Relaxed structures: CaTiGeO5

In CaTiGeO5, one Ti atom in 4 was replaced by V, In or Ta. All runs used one cell of 32 atoms, in which the atoms and the lattice relaxed.

CaTiGeO5 (C2/c), relaxed in r2SCAN:
{"group": "C2/c", "cell": {"a": 6.67, "b": 8.882, "c": 7.133, "beta": 113.68}, "sites": [["Ca", "4e", 0, 0.3256, 0.75], ["Ge", "4e", 0, 0.3186, 0.25], ["O", "4e", 0, 0.0669, 0.75], ["O", "8f", 0.1055, 0.2088, 0.1065], ["O", "8f", 0.1902, 0.4425, 0.421], ["Ti", "4a", 0, 0, 0]]}

V substituting for Ti in CaTiGeO5 (C2/c), 1 in 4, spin-polarized, relaxed in r2SCAN:
{"group": "P-1", "cell": {"a": 6.627, "b": 7.82, "c": 7.97, "alpha": 68.46, "beta": 87.1, "gamma": 85.71}, "sites": [["Ca", "2i", 0.1068, 0.7085, 0.0597], ["Ca", "2i", 0.3956, 0.7824, 0.4429], ["Ge", "2i", 0.1218, 0.0572, 0.6918], ["Ge", "2i", 0.375, 0.4442, 0.8095], ["O", "2i", 0.0188, 0.8428, 0.7484], ["O", "2i", 0.0646, 0.7624, 0.3536], ["O", "2i", 0.1106, 0.4412, 0.3164], ["O", "2i", 0.2036, 0.414, 0.9915], ["O", "2i", 0.2254, 0.0382, 0.8976], ["O", "2i", 0.2813, 0.46, 0.6025], ["O", "2i", 0.2947, 0.0876, 0.5111], ["O", "2i", 0.3802, 0.0554, 0.1943], ["O", "2i", 0.4388, 0.7383, 0.1411], ["O", "2i", 0.4863, 0.6547, 0.7538], ["Ti", "1d", 0.5, 0, 0], ["Ti", "2i", 0.2508, 0.2454, 0.2519], ["V", "1g", 0, 0.5, 0.5]]}

V substituting for Ti in CaTiGeO5 (C2/c), 1 in 4, spin-polarized, relaxed in PBEsol:
{"group": "P-1", "cell": {"a": 6.652, "b": 7.857, "c": 7.897, "alpha": 68.37, "beta": 86.76, "gamma": 86.52}, "sites": [["Ca", "2i", 0.1193, 0.7021, 0.0551], ["Ca", "2i", 0.3805, 0.7917, 0.449], ["Ge", "2i", 0.1234, 0.0582, 0.6934], ["Ge", "2i", 0.3736, 0.4427, 0.8069], ["O", "2i", 0.0204, 0.8438, 0.7388], ["O", "2i", 0.059, 0.7614, 0.3457], ["O", "2i", 0.114, 0.4398, 0.3166], ["O", "2i", 0.1977, 0.4095, 0.9909], ["O", "2i", 0.229, 0.0233, 0.9041], ["O", "2i", 0.2759, 0.4762, 0.5949], ["O", "2i", 0.3013, 0.092, 0.5115], ["O", "2i", 0.3758, 0.057, 0.1939], ["O", "2i", 0.4434, 0.7388, 0.1508], ["O", "2i", 0.4851, 0.6531, 0.7629], ["Ti", "1d", 0.5, 0, 0], ["Ti", "2i", 0.2507, 0.2463, 0.2513], ["V", "1g", 0, 0.5, 0.5]]}

In substituting for Ti in CaTiGeO5 (C2/c), 1 in 4, spin-polarized, relaxed in r2SCAN:
{"group": "P-1", "cell": {"a": 6.689, "b": 7.948, "c": 8.097, "alpha": 68.08, "beta": 88.28, "gamma": 86.23}, "sites": [["Ca", "2i", 0.1342, 0.0463, 0.6938], ["Ca", "2i", 0.3484, 0.4729, 0.8091], ["Ge", "2i", 0.1211, 0.693, 0.0587], ["Ge", "2i", 0.3765, 0.8103, 0.4434], ["In", "1d", 0.5, 0, 0], ["O", "2i", 0.0268, 0.6993, 0.8528], ["O", "2i", 0.0448, 0.3431, 0.7599], ["O", "2i", 0.1355, 0.3108, 0.4444], ["O", "2i", 0.1943, 0.9927, 0.3931], ["O", "2i", 0.2102, 0.9078, 0.9962], ["O", "2i", 0.253, 0.6049, 0.502], ["O", "2i", 0.3115, 0.5177, 0.1103], ["O", "2i", 0.3515, 0.2125, 0.053], ["O", "2i", 0.4469, 0.1741, 0.7216], ["O", "2i", 0.4749, 0.7823, 0.6515], ["Ti", "1g", 0, 0.5, 0.5], ["Ti", "2i", 0.2519, 0.255, 0.2396]]}

In substituting for Ti in CaTiGeO5 (C2/c), 1 in 4, spin-polarized, relaxed in PBEsol:
{"group": "P-1", "cell": {"a": 6.662, "b": 7.907, "c": 8.08, "alpha": 68.27, "beta": 88.33, "gamma": 85.95}, "sites": [["Ca", "2i", 0.1373, 0.0479, 0.689], ["Ca", "2i", 0.3452, 0.4745, 0.8101], ["Ge", "2i", 0.1201, 0.6926, 0.0586], ["Ge", "2i", 0.3761, 0.8103, 0.4439], ["In", "1d", 0.5, 0, 0], ["O", "2i", 0.029, 0.6923, 0.8527], ["O", "2i", 0.0453, 0.3398, 0.7586], ["O", "2i", 0.1379, 0.3124, 0.4428], ["O", "2i", 0.1904, 0.9941, 0.3926], ["O", "2i", 0.208, 0.9107, 0.9911], ["O", "2i", 0.2555, 0.6024, 0.5048], ["O", "2i", 0.3156, 0.5176, 0.1122], ["O", "2i", 0.3471, 0.2128, 0.0521], ["O", "2i", 0.4457, 0.1752, 0.7218], ["O", "2i", 0.4722, 0.7874, 0.6536], ["Ti", "1g", 0, 0.5, 0.5], ["Ti", "2i", 0.2512, 0.2562, 0.2431]]}

Ta substituting for Ti in CaTiGeO5 (C2/c), 1 in 4, spin-polarized, relaxed in r2SCAN:
{"group": "P-1", "cell": {"a": 6.661, "b": 7.904, "c": 8.069, "alpha": 67.93, "beta": 87.52, "gamma": 85.73}, "sites": [["Ca", "2i", 0.14, 0.0377, 0.688], ["Ca", "2i", 0.3479, 0.4714, 0.8099], ["Ge", "2i", 0.1233, 0.6912, 0.06], ["Ge", "2i", 0.371, 0.8053, 0.445], ["O", "2i", 0.031, 0.7092, 0.8532], ["O", "2i", 0.0462, 0.3349, 0.7625], ["O", "2i", 0.1314, 0.3046, 0.442], ["O", "2i", 0.1883, 0.9886, 0.3926], ["O", "2i", 0.2299, 0.9044, 0.0023], ["O", "2i", 0.272, 0.5939, 0.4983], ["O", "2i", 0.3126, 0.5131, 0.1091], ["O", "2i", 0.3658, 0.1979, 0.052], ["O", "2i", 0.4575, 0.1561, 0.7372], ["O", "2i", 0.4707, 0.7913, 0.6482], ["Ta", "1d", 0.5, 0, 0], ["Ti", "1g", 0, 0.5, 0.5], ["Ti", "2i", 0.2481, 0.2535, 0.256]]}

Ta substituting for Ti in CaTiGeO5 (C2/c), 1 in 4, spin-polarized, relaxed in PBEsol:
{"group": "P-1", "cell": {"a": 6.634, "b": 7.888, "c": 8.062, "alpha": 67.91, "beta": 87.72, "gamma": 85.73}, "sites": [["Ca", "2i", 0.1423, 0.0384, 0.6863], ["Ca", "2i", 0.3455, 0.473, 0.8119], ["Ge", "2i", 0.1231, 0.6906, 0.0604], ["Ge", "2i", 0.3703, 0.8059, 0.4455], ["O", "2i", 0.0316, 0.7057, 0.8521], ["O", "2i", 0.047, 0.3347, 0.7609], ["O", "2i", 0.1336, 0.3062, 0.4424], ["O", "2i", 0.1848, 0.9901, 0.3924], ["O", "2i", 0.2285, 0.9064, 0.9992], ["O", "2i", 0.2708, 0.5922, 0.5021], ["O", "2i", 0.3158, 0.5124, 0.1096], ["O", "2i", 0.3638, 0.1985, 0.0521], ["O", "2i", 0.4575, 0.157, 0.7376], ["O", "2i", 0.4697, 0.7938, 0.6499], ["Ta", "1d", 0.5, 0, 0], ["Ti", "1g", 0, 0.5, 0.5], ["Ti", "2i", 0.2482, 0.2535, 0.255]]}
